Relaxed structures: BaTiO3

One point defect at a time was put into BaTiO3: O vacancy (2-fold site); Ti vacancy. The perfect cell has 40 atoms. Its lattice was held, and the atoms relaxed.

A neutral O vacancy (2-fold site) in BaTiO3 (P4mm), 40-atom cell, spin-polarized, relaxed in PBE:
{"group": "Fmm2", "cell": {"a": 15.94, "b": 15.94, "c": 8.406}, "sites": [["Ba", "8c", 0, 0.1257, 0.5971], ["Ba", "8c", 0, 0.1273, 0.0987], ["Ba", "16e", 0.2497, 0.1268, 0.5964], ["O", "4a", 0, 0, 0.3592], ["O", "8b", 0.25, 0.25, 0.3619], ["O", "8c", 0, 0.2494, 0.3617], ["O", "8d", 0.1214, 0, 0.6264], ["O", "8d", 0.1234, 0, 0.1154], ["O", "8d", 0.2473, 0, 0.3624], ["O", "16e", 0.1215, 0.1224, 0.8636], ["O", "16e", 0.1247, 0.1251, 0.3594], ["O", "16e", 0.1252, 0.2493, 0.6212], ["Ti", "8d", 0.1215, 0, 0.3346], ["Ti", "8d", 0.1364, 0, 0.8422], ["Ti", "16e", 0.1245, 0.249, 0.3388]]}
